Relaxed structures: KNa4CuO2Se

In KNa4CuO2Se, every K atom was replaced by Rb or Cs. Each began in the structure of KNa4CuO2Se, and the atoms and the lattice relaxed within its symmetry.

KNa4CuO2Se (P4/mmm), relaxed in r2SCAN+D3(BJ) (our DFT code):
{"group": "P4/mmm", "cell": {"a": 4.582, "c": 8.663}, "sites": [["Cu", "1b", 0, 0, 0.5], ["K", "1a", 0, 0, 0], ["Na", "4i", 0, 0.5, 0.2536], ["O", "2g", 0, 0, 0.295], ["Se", "1c", 0.5, 0.5, 0]]}

KNa4CuO2Se (P4/mmm), relaxed in mBEEF (VASP):
{"group": "P4/mmm", "cell": {"a": 4.601, "c": 8.825}, "sites": [["Cu", "1b", 0, 0, 0.5], ["K", "1a", 0, 0, 0], ["Na", "4i", 0, 0.5, 0.252], ["O", "2g", 0, 0, 0.2956], ["Se", "1c", 0.5, 0.5, 0]]}

KNa4CuO2Se (P4/mmm), relaxed in HSE12 (our DFT code):
{"group": "P4/mmm", "cell": {"a": 4.612, "c": 8.775}, "sites": [["Cu", "1b", 0, 0, 0.5], ["K", "1a", 0, 0, 0], ["Na", "4i", 0, 0.5, 0.2517], ["O", "2g", 0, 0, 0.2964], ["Se", "1c", 0.5, 0.5, 0]]}

RbNa4CuO2Se (P4/mmm), relaxed in PBEsol (our DFT code):
{"group": "P4/mmm", "cell": {"a": 4.675, "c": 8.892}, "sites": [["Cu", "1b", 0, 0, 0.5], ["Na", "4i", 0, 0.5, 0.2583], ["O", "2g", 0, 0, 0.3001], ["Rb", "1a", 0, 0, 0], ["Se", "1c", 0.5, 0.5, 0]]}

RbNa4CuO2Se (P4/mmm), relaxed in r2SCAN+D3(BJ) (our DFT code):
{"group": "P4/mmm", "cell": {"a": 4.647, "c": 8.881}, "sites": [["Cu", "1b", 0, 0, 0.5], ["Na", "4i", 0, 0.5, 0.2574], ["O", "2g", 0, 0, 0.3002], ["Rb", "1a", 0, 0, 0], ["Se", "1c", 0.5, 0.5, 0]]}

RbNa4CuO2Se (P4/mmm), relaxed in HSE12 (our DFT code):
{"group": "P4/mmm", "cell": {"a": 4.673, "c": 8.982}, "sites": [["Cu", "1b", 0, 0, 0.5], ["Na", "4i", 0, 0.5, 0.2555], ["O", "2g", 0, 0, 0.3013], ["Rb", "1a", 0, 0, 0], ["Se", "1c", 0.5, 0.5, 0]]}

RbNa4CuO2Se (P4/mmm), relaxed in HSE06 (VASP):
{"group": "P4/mmm", "cell": {"a": 4.689, "c": 9.018}, "sites": [["Cu", "1b", 0, 0, 0.5], ["Na", "4i", 0, 0.5, 0.2555], ["O", "2g", 0, 0, 0.301], ["Rb", "1a", 0, 0, 0], ["Se", "1c", 0.5, 0.5, 0]]}

RbNa4CuO2Se (P4/mmm), relaxed in LDA (CP2K):
{"group": "P4/mmm", "cell": {"a": 4.602, "c": 8.768}, "sites": [["Cu", "1b", 0, 0, 0.5], ["Na", "4i", 0, 0.5, 0.2585], ["O", "2g", 0, 0, 0.2983], ["Rb", "1a", 0, 0, 0], ["Se", "1c", 0.5, 0.5, 0]]}

CsNa4CuO2Se (P4/mmm), unstable to distortion according to a learned potential, relaxed in PBEsol (our DFT code):
{"group": "P4/mmm", "cell": {"a": 4.779, "c": 9.104}, "sites": [["Cs", "1a", 0, 0, 0], ["Cu", "1b", 0, 0, 0.5], ["Na", "4i", 0, 0.5, 0.262], ["O", "2g", 0, 0, 0.305], ["Se", "1c", 0.5, 0.5, 0]]}

CsNa4CuO2Se (P4/mmm), unstable to distortion according to a learned potential, relaxed in r2SCAN+D3(BJ) (our DFT code):
{"group": "P4/mmm", "cell": {"a": 4.763, "c": 9.113}, "sites": [["Cs", "1a", 0, 0, 0], ["Cu", "1b", 0, 0, 0.5], ["Na", "4i", 0, 0.5, 0.2616], ["O", "2g", 0, 0, 0.3055], ["Se", "1c", 0.5, 0.5, 0]]}

CsNa4CuO2Se (P4/mmm), unstable to distortion according to a learned potential, relaxed in mBEEF (VASP):
{"group": "P4/mmm", "cell": {"a": 4.797, "c": 9.23}, "sites": [["Cs", "1a", 0, 0, 0], ["Cu", "1b", 0, 0, 0.5], ["Na", "4i", 0, 0.5, 0.2614], ["O", "2g", 0, 0, 0.3054], ["Se", "1c", 0.5, 0.5, 0]]}

CsNa4CuO2Se (P4/mmm), unstable to distortion according to a learned potential, relaxed in HSE12 (our DFT code):
{"group": "P4/mmm", "cell": {"a": 4.784, "c": 9.203}, "sites": [["Cs", "1a", 0, 0, 0], ["Cu", "1b", 0, 0, 0.5], ["Na", "4i", 0, 0.5, 0.2597], ["O", "2g", 0, 0, 0.3063], ["Se", "1c", 0.5, 0.5, 0]]}

CsNa4CuO2Se (P4/mmm), unstable to distortion according to a learned potential, relaxed in HSE06 (VASP):
{"group": "P4/mmm", "cell": {"a": 4.798, "c": 9.242}, "sites": [["Cs", "1a", 0, 0, 0], ["Cu", "1b", 0, 0, 0.5], ["Na", "4i", 0, 0.5, 0.2599], ["O", "2g", 0, 0, 0.3061], ["Se", "1c", 0.5, 0.5, 0]]}

CsNa4CuO2Se (P4/mmm), unstable to distortion according to a learned potential, relaxed in LDA (CP2K):
{"group": "P4/mmm", "cell": {"a": 4.71, "c": 9.014}, "sites": [["Cs", "1a", 0, 0, 0], ["Cu", "1b", 0, 0, 0.5], ["Na", "4i", 0, 0.5, 0.2632], ["O", "2g", 0, 0, 0.304], ["Se", "1c", 0.5, 0.5, 0]]}

RbNa4CuO2Se (P4/mmm), held on the lattice of KNa4CuO2Se, relaxed in r2SCAN (our DFT code):
{"group": "P4/mmm", "cell": {"a": 4.623, "c": 8.712}, "sites": [["Cu", "1b", 0, 0, 0.5], ["Na", "4i", 0, 0.5, 0.2565], ["O", "2g", 0, 0, 0.2978], ["Rb", "1a", 0, 0, 0], ["Se", "1c", 0.5, 0.5, 0]]}

RbNa4CuO2Se (P4/mmm), held on the lattice of KNa4CuO2Se, relaxed in PBEsol (our DFT code):
{"group": "P4/mmm", "cell": {"a": 4.62, "c": 8.681}, "sites": [["Cu", "1b", 0, 0, 0.5], ["Na", "4i", 0, 0.5, 0.2569], ["O", "2g", 0, 0, 0.2971], ["Rb", "1a", 0, 0, 0], ["Se", "1c", 0.5, 0.5, 0]]}

RbNa4CuO2Se (P4/mmm), held on the lattice of KNa4CuO2Se, relaxed in r2SCAN+D3(BJ) (our DFT code):
{"group": "P4/mmm", "cell": {"a": 4.582, "c": 8.663}, "sites": [["Cu", "1b", 0, 0, 0.5], ["Na", "4i", 0, 0.5, 0.2561], ["O", "2g", 0, 0, 0.2972], ["Rb", "1a", 0, 0, 0], ["Se", "1c", 0.5, 0.5, 0]]}

RbNa4CuO2Se (P4/mmm), held on the lattice of KNa4CuO2Se, relaxed in mBEEF (VASP):
{"group": "P4/mmm", "cell": {"a": 4.601, "c": 8.818}, "sites": [["Cu", "1b", 0, 0, 0.5], ["Na", "4i", 0, 0.5, 0.257], ["O", "2g", 0, 0, 0.2979], ["Rb", "1a", 0, 0, 0], ["Se", "1c", 0.5, 0.5, 0]]}

RbNa4CuO2Se (P4/mmm), held on the lattice of KNa4CuO2Se, relaxed in HSE12 (our DFT code):
{"group": "P4/mmm", "cell": {"a": 4.612, "c": 8.774}, "sites": [["Cu", "1b", 0, 0, 0.5], ["Na", "4i", 0, 0.5, 0.2541], ["O", "2g", 0, 0, 0.2985], ["Rb", "1a", 0, 0, 0], ["Se", "1c", 0.5, 0.5, 0]]}

RbNa4CuO2Se (P4/mmm), held on the lattice of KNa4CuO2Se, relaxed in HSE06 (VASP):
{"group": "P4/mmm", "cell": {"a": 4.628, "c": 8.811}, "sites": [["Cu", "1b", 0, 0, 0.5], ["Na", "4i", 0, 0.5, 0.2541], ["O", "2g", 0, 0, 0.2982], ["Rb", "1a", 0, 0, 0], ["Se", "1c", 0.5, 0.5, 0]]}

RbNa4CuO2Se (P4/mmm), held on the lattice of KNa4CuO2Se, relaxed in LDA (CP2K):
{"group": "P4/mmm", "cell": {"a": 4.543, "c": 8.519}, "sites": [["Cu", "1b", 0, 0, 0.5], ["Na", "4i", 0, 0.5, 0.2553], ["O", "2g", 0, 0, 0.2946], ["Rb", "1a", 0, 0, 0], ["Se", "1c", 0.5, 0.5, 0]]}
